Al2Co (P4/mmm)

Al2Co was built from Al2Cu (I4/mcm) by replacing Cu by Co.

How was it computed?
VASP relaxed the cell in r2SCAN, with PBE PAW potentials (Al, Co), a 500 eV cutoff, Gaussian smearing of 0.1 eV. A copy was also relaxed with PBEsol (GPAW), the machine-learned potential MACE-MPA-0 and optB86b-vdW (VASP).

Computing times, on virtual CPUs of a shared Intel Xeon server
Method | k-points | One run
r2SCAN (VASP) | 10×10×10 | not given
r2SCAN (GPAW) | 10×10×10 | 1.9 min on 6 CPUs
PBEsol (GPAW) | 10×10×10 | 88 s on 2 CPUs
optB86b-vdW (VASP) | 10×10×10 | not given
SCAN (GPAW) | 10×10×10 | 2.6 min on 4 CPUs
MACE-MPA-0 | n/a | under 1 s on 1 CPU
One run is the wall time to compute the 6-atom cell from scratch, at fixed geometry with those k-points, plus any analysis of its bands, orbitals and charges, which differs between methods.

The properties listed below are for a state with no moment on Co. The density of states is a broadened average over interpolated bands, and can be 20% or more from the value at the Fermi level itself.

Where are the atoms?
Tetragonal, P4/mmm (No. 123), with a = 4.081 Å, c = 2.627 Å
Al 2f (0, 1/2, 0)
Co 1b (0, 0, 1/2)

What is known of its stability?
At 0 K, PBEsol finds it unstable, with imaginary vibration at the zone centre (down to 57i cm⁻¹).

What does the calculation predict?
Formation energy (eV/atom): r2SCAN gives −0.387, PBEsol gives −0.420, MACE-MPA-0 gives −0.425, optB86b-vdW gives −0.434
Volume per atom (Å³): r2SCAN gives 14.58, PBEsol gives 14.65, MACE-MPA-0 gives 14.75, optB86b-vdW gives 14.75
Bulk modulus (GPa): MACE-MPA-0 gives 132
Density of states within 0.4 eV of E_F (states/eV per atom): r2SCAN gives 0.39, PBEsol gives 0.45, optB86b-vdW gives 0.45
Shear modulus (GPa): MACE-MPA-0 gives 75
Debye temperature from elasticity (K): MACE-MPA-0 gives 569

It has no band gap in r2SCAN, and the states at the Fermi level are mainly Co d. The force field EAM disagrees on the shear modulus, giving 31 GPa.